Relaxed structures: ScAl3N4

In ScAl3N4, one N atom in 32 (next to 4 Al) was replaced by C, P or As. All runs used one cell of 64 atoms, in which the atoms and the lattice relaxed.

ScAl3N4 (Amm2), relaxed in HSE06:
{"group": "Amm2", "cell": {"a": 3.171, "b": 6.378, "c": 9.001}, "sites": [["Al", "2b", 0.5, 0, 0.5018], ["Al", "4d", 0, 0.2469, 0.7496], ["N", "2a", 0, 0, 0.3744], ["N", "2a", 0, 0, 0.8618], ["N", "4e", 0.5, 0.2369, 0.6314], ["Sc", "2b", 0.5, 0, 0]]}

C substituting for N (next to 4 Al) in ScAl3N4 (Amm2), 1 in 32, spin-polarized, relaxed in HSE06:
{"group": "Cmm2", "cell": {"a": 12.661, "b": 12.806, "c": 9.037}, "sites": [["Al", "4d", 0.1252, 0.5, 0.4978], ["Al", "4d", 0.1263, 0, 0.4885], ["Al", "4e", 0, 0.1239, 0.2469], ["Al", "4e", 0, 0.1328, 0.7572], ["Al", "4e", 0, 0.3751, 0.7507], ["Al", "4e", 0, 0.3769, 0.2512], ["Al", "8f", 0.1257, 0.2517, 0.9997], ["Al", "8f", 0.2494, 0.1273, 0.7507], ["Al", "8f", 0.2498, 0.3764, 0.2489], ["C", "2a", 0, 0, 0.6381], ["N", "2a", 0, 0, 0.1355], ["N", "2b", 0, 0.5, 0.1396], ["N", "2b", 0, 0.5, 0.6253], ["N", "4c", 0.25, 0.25, 0.1268], ["N", "4c", 0.25, 0.25, 0.6374], ["N", "4d", 0.2477, 0, 0.6253], ["N", "4d", 0.2494, 0, 0.1375], ["N", "4e", 0, 0.2515, 0.1259], ["N", "4e", 0, 0.2533, 0.639], ["N", "8f", 0.1249, 0.1193, 0.3651], ["N", "8f", 0.1253, 0.3696, 0.8689], ["N", "8f", 0.1254, 0.3815, 0.3693], ["N", "8f", 0.1266, 0.1348, 0.8722], ["Sc", "4d", 0.1249, 0.5, 0.0006], ["Sc", "4d", 0.1249, 0, 0.9967], ["Sc", "8f", 0.1246, 0.2495, 0.4999]]}

C substituting for N (next to 4 Al) in ScAl3N4 (Amm2), 1 in 32, spin-polarized, relaxed in PBEsol:
{"group": "Cmm2", "cell": {"a": 12.665, "b": 12.82, "c": 9.039}, "sites": [["Al", "4d", 0.1252, 0.5, 0.4978], ["Al", "4d", 0.1255, 0, 0.49], ["Al", "4e", 0, 0.1241, 0.2469], ["Al", "4e", 0, 0.1318, 0.7561], ["Al", "4e", 0, 0.3754, 0.7507], ["Al", "4e", 0, 0.3765, 0.2512], ["Al", "8f", 0.1256, 0.2517, 0], ["Al", "8f", 0.2494, 0.127, 0.7507], ["Al", "8f", 0.2498, 0.3761, 0.2489], ["C", "2a", 0, 0, 0.6366], ["N", "2a", 0, 0, 0.135], ["N", "2b", 0, 0.5, 0.1393], ["N", "2b", 0, 0.5, 0.6254], ["N", "4c", 0.25, 0.25, 0.1268], ["N", "4c", 0.25, 0.25, 0.6369], ["N", "4d", 0.2481, 0, 0.6258], ["N", "4d", 0.2493, 0, 0.137], ["N", "4e", 0, 0.2515, 0.1259], ["N", "4e", 0, 0.2533, 0.6384], ["N", "8f", 0.1249, 0.1194, 0.3655], ["N", "8f", 0.1252, 0.3697, 0.8692], ["N", "8f", 0.1254, 0.3813, 0.3695], ["N", "8f", 0.1266, 0.1346, 0.8723], ["Sc", "4d", 0.1249, 0, 0.9963], ["Sc", "4d", 0.1249, 0.5, 0.0005], ["Sc", "8f", 0.1246, 0.2494, 0.4996]]}

C substituting for N (next to 4 Al) in ScAl3N4 (Amm2), 1 in 32, spin-polarized, relaxed in r2SCAN:
{"group": "Cmm2", "cell": {"a": 12.669, "b": 12.823, "c": 9.045}, "sites": [["Al", "4d", 0.1252, 0.5, 0.4977], ["Al", "4d", 0.126, 0, 0.4891], ["Al", "4e", 0, 0.124, 0.247], ["Al", "4e", 0, 0.1323, 0.7568], ["Al", "4e", 0, 0.3752, 0.7507], ["Al", "4e", 0, 0.3768, 0.2512], ["Al", "8f", 0.1257, 0.2517, 0.9997], ["Al", "8f", 0.2494, 0.1272, 0.7508], ["Al", "8f", 0.2498, 0.3763, 0.2489], ["C", "2a", 0, 0, 0.6375], ["N", "2a", 0, 0, 0.1359], ["N", "2b", 0, 0.5, 0.1401], ["N", "2b", 0, 0.5, 0.6253], ["N", "4c", 0.25, 0.25, 0.1267], ["N", "4c", 0.25, 0.25, 0.6378], ["N", "4d", 0.2479, 0, 0.6254], ["N", "4d", 0.2494, 0, 0.1379], ["N", "4e", 0, 0.2514, 0.1258], ["N", "4e", 0, 0.2533, 0.6394], ["N", "8f", 0.1249, 0.119, 0.365], ["N", "8f", 0.1253, 0.3694, 0.8688], ["N", "8f", 0.1254, 0.3817, 0.3691], ["N", "8f", 0.1266, 0.135, 0.8719], ["Sc", "4d", 0.1249, 0.5, 0.0005], ["Sc", "4d", 0.1249, 0, 0.9965], ["Sc", "8f", 0.1246, 0.2495, 0.4997]]}

P substituting for N (next to 4 Al) in ScAl3N4 (Amm2), 1 in 32, relaxed in HSE06:
{"group": "Cmm2", "cell": {"a": 12.768, "b": 12.863, "c": 9.055}, "sites": [["Al", "4d", 0.1221, 0.5, 0.4977], ["Al", "4d", 0.1422, 0, 0.4799], ["Al", "4e", 0, 0.1232, 0.2475], ["Al", "4e", 0, 0.1472, 0.77], ["Al", "4e", 0, 0.3767, 0.2513], ["Al", "4e", 0, 0.3781, 0.7515], ["Al", "8f", 0.1267, 0.253, 0.0025], ["Al", "8f", 0.2483, 0.3755, 0.2465], ["Al", "8f", 0.2491, 0.3726, 0.7507], ["N", "2a", 0, 0, 0.1347], ["N", "2b", 0, 0.5, 0.1403], ["N", "2b", 0, 0.5, 0.6252], ["N", "4c", 0.25, 0.25, 0.1266], ["N", "4c", 0.25, 0.25, 0.6369], ["N", "4d", 0.2442, 0.5, 0.6244], ["N", "4d", 0.2497, 0, 0.1362], ["N", "4e", 0, 0.2515, 0.1263], ["N", "4e", 0, 0.2582, 0.639], ["N", "8f", 0.1248, 0.37, 0.8702], ["N", "8f", 0.1249, 0.3811, 0.3687], ["N", "8f", 0.128, 0.1206, 0.3609], ["N", "8f", 0.1284, 0.1371, 0.8752], ["P", "2a", 0, 0, 0.6304], ["Sc", "4d", 0.1245, 0.5, 0.0017], ["Sc", "4d", 0.125, 0, 0.9963], ["Sc", "8f", 0.1246, 0.249, 0.4999]]}

P substituting for N (next to 4 Al) in ScAl3N4 (Amm2), 1 in 32, relaxed in PBEsol:
{"group": "Cmm2", "cell": {"a": 12.772, "b": 12.875, "c": 9.057}, "sites": [["Al", "4d", 0.1221, 0.5, 0.498], ["Al", "4d", 0.1422, 0, 0.4802], ["Al", "4e", 0, 0.1235, 0.2475], ["Al", "4e", 0, 0.1471, 0.7701], ["Al", "4e", 0, 0.3764, 0.2513], ["Al", "4e", 0, 0.3785, 0.7516], ["Al", "8f", 0.1267, 0.2531, 0.0028], ["Al", "8f", 0.2483, 0.3752, 0.2465], ["Al", "8f", 0.2492, 0.373, 0.7505], ["N", "2a", 0, 0, 0.1341], ["N", "2b", 0, 0.5, 0.14], ["N", "2b", 0, 0.5, 0.6251], ["N", "4c", 0.25, 0.25, 0.1267], ["N", "4c", 0.25, 0.25, 0.6364], ["N", "4d", 0.2442, 0.5, 0.6247], ["N", "4d", 0.2495, 0, 0.1357], ["N", "4e", 0, 0.2515, 0.1263], ["N", "4e", 0, 0.2583, 0.6384], ["N", "8f", 0.1248, 0.3702, 0.8704], ["N", "8f", 0.125, 0.3809, 0.3691], ["N", "8f", 0.1278, 0.1208, 0.361], ["N", "8f", 0.1286, 0.137, 0.8755], ["P", "2a", 0, 0, 0.6307], ["Sc", "4d", 0.1245, 0.5, 0.0016], ["Sc", "4d", 0.1249, 0, 0.9958], ["Sc", "8f", 0.1246, 0.2489, 0.4996]]}

P substituting for N (next to 4 Al) in ScAl3N4 (Amm2), 1 in 32, relaxed in r2SCAN:
{"group": "Cmm2", "cell": {"a": 12.777, "b": 12.879, "c": 9.065}, "sites": [["Al", "4d", 0.1221, 0.5, 0.4978], ["Al", "4d", 0.142, 0, 0.4801], ["Al", "4e", 0, 0.1234, 0.2475], ["Al", "4e", 0, 0.1469, 0.7698], ["Al", "4e", 0, 0.3766, 0.2513], ["Al", "4e", 0, 0.3782, 0.7515], ["Al", "8f", 0.1267, 0.253, 0.0025], ["Al", "8f", 0.2483, 0.3754, 0.2466], ["Al", "8f", 0.2491, 0.3727, 0.7508], ["N", "2a", 0, 0, 0.1351], ["N", "2b", 0, 0.5, 0.1408], ["N", "2b", 0, 0.5, 0.6252], ["N", "4c", 0.25, 0.25, 0.1266], ["N", "4c", 0.25, 0.25, 0.6373], ["N", "4d", 0.2442, 0.5, 0.6244], ["N", "4d", 0.2497, 0, 0.1366], ["N", "4e", 0, 0.2515, 0.1263], ["N", "4e", 0, 0.2582, 0.6395], ["N", "8f", 0.1248, 0.3698, 0.8701], ["N", "8f", 0.1249, 0.3813, 0.3686], ["N", "8f", 0.1279, 0.1203, 0.3607], ["N", "8f", 0.1284, 0.1373, 0.875], ["P", "2a", 0, 0, 0.6303], ["Sc", "4d", 0.1244, 0.5, 0.0016], ["Sc", "4d", 0.125, 0, 0.9961], ["Sc", "8f", 0.1245, 0.249, 0.4997]]}

As substituting for N (next to 4 Al) in ScAl3N4 (Amm2), 1 in 32, relaxed in HSE06:
{"group": "Cmm2", "cell": {"a": 12.782, "b": 12.882, "c": 9.062}, "sites": [["Al", "4d", 0.1216, 0.5, 0.4977], ["Al", "4d", 0.1449, 0, 0.4771], ["Al", "4e", 0, 0.1231, 0.247], ["Al", "4e", 0, 0.1506, 0.7732], ["Al", "4e", 0, 0.3768, 0.2514], ["Al", "4e", 0, 0.3789, 0.7516], ["Al", "8f", 0.127, 0.2534, 0.0032], ["Al", "8f", 0.2481, 0.3754, 0.2459], ["Al", "8f", 0.2489, 0.3724, 0.7508], ["As", "2a", 0, 0, 0.6316], ["N", "2a", 0, 0, 0.134], ["N", "2b", 0, 0.5, 0.1406], ["N", "2b", 0, 0.5, 0.6251], ["N", "4c", 0.25, 0.25, 0.1269], ["N", "4c", 0.25, 0.25, 0.6367], ["N", "4d", 0.2432, 0.5, 0.6242], ["N", "4d", 0.2496, 0, 0.1358], ["N", "4e", 0, 0.2517, 0.1264], ["N", "4e", 0, 0.2594, 0.6392], ["N", "8f", 0.1247, 0.3702, 0.8705], ["N", "8f", 0.1249, 0.381, 0.3687], ["N", "8f", 0.1284, 0.1208, 0.3597], ["N", "8f", 0.1289, 0.1381, 0.8762], ["Sc", "4d", 0.1244, 0.5, 0.0019], ["Sc", "4d", 0.1249, 0, 0.9953], ["Sc", "8f", 0.1245, 0.2487, 0.4999]]}

As substituting for N (next to 4 Al) in ScAl3N4 (Amm2), 1 in 32, relaxed in PBEsol:
{"group": "Cmm2", "cell": {"a": 12.785, "b": 12.891, "c": 9.067}, "sites": [["Al", "4d", 0.1216, 0.5, 0.4979], ["Al", "4d", 0.145, 0, 0.4772], ["Al", "4e", 0, 0.1235, 0.247], ["Al", "4e", 0, 0.1504, 0.7733], ["Al", "4e", 0, 0.3764, 0.2515], ["Al", "4e", 0, 0.3793, 0.7517], ["Al", "8f", 0.127, 0.2536, 0.0035], ["Al", "8f", 0.248, 0.375, 0.2459], ["Al", "8f", 0.249, 0.3729, 0.7505], ["As", "2a", 0, 0, 0.6315], ["N", "2a", 0, 0, 0.1335], ["N", "2b", 0, 0.5, 0.1404], ["N", "2b", 0, 0.5, 0.625], ["N", "4c", 0.25, 0.25, 0.1269], ["N", "4c", 0.25, 0.25, 0.6361], ["N", "4d", 0.2432, 0.5, 0.6244], ["N", "4d", 0.2494, 0, 0.1354], ["N", "4e", 0, 0.2517, 0.1264], ["N", "4e", 0, 0.2595, 0.6386], ["N", "8f", 0.1248, 0.3704, 0.8707], ["N", "8f", 0.1249, 0.3808, 0.3691], ["N", "8f", 0.1282, 0.1211, 0.3598], ["N", "8f", 0.1291, 0.1378, 0.8765], ["Sc", "4d", 0.1244, 0.5, 0.0019], ["Sc", "4d", 0.1248, 0, 0.9951], ["Sc", "8f", 0.1245, 0.2487, 0.4997]]}

As substituting for N (next to 4 Al) in ScAl3N4 (Amm2), 1 in 32, relaxed in r2SCAN:
{"group": "Cmm2", "cell": {"a": 12.791, "b": 12.898, "c": 9.072}, "sites": [["Al", "4d", 0.1217, 0.5, 0.4978], ["Al", "4d", 0.1445, 0, 0.4774], ["Al", "4e", 0, 0.1233, 0.247], ["Al", "4e", 0, 0.1501, 0.7728], ["Al", "4e", 0, 0.3767, 0.2515], ["Al", "4e", 0, 0.379, 0.7517], ["Al", "8f", 0.127, 0.2534, 0.0032], ["Al", "8f", 0.2481, 0.3753, 0.246], ["Al", "8f", 0.2489, 0.3725, 0.7508], ["As", "2a", 0, 0, 0.6316], ["N", "2a", 0, 0, 0.1344], ["N", "2b", 0, 0.5, 0.1412], ["N", "2b", 0, 0.5, 0.6251], ["N", "4c", 0.25, 0.25, 0.1268], ["N", "4c", 0.25, 0.25, 0.637], ["N", "4d", 0.2433, 0.5, 0.6242], ["N", "4d", 0.2495, 0, 0.1362], ["N", "4e", 0, 0.2518, 0.1264], ["N", "4e", 0, 0.2594, 0.6397], ["N", "8f", 0.1248, 0.3701, 0.8703], ["N", "8f", 0.1249, 0.3812, 0.3686], ["N", "8f", 0.1283, 0.1206, 0.3595], ["N", "8f", 0.1289, 0.1383, 0.876], ["Sc", "4d", 0.1244, 0.5, 0.0019], ["Sc", "4d", 0.1249, 0, 0.9952], ["Sc", "8f", 0.1244, 0.2487, 0.4997]]}
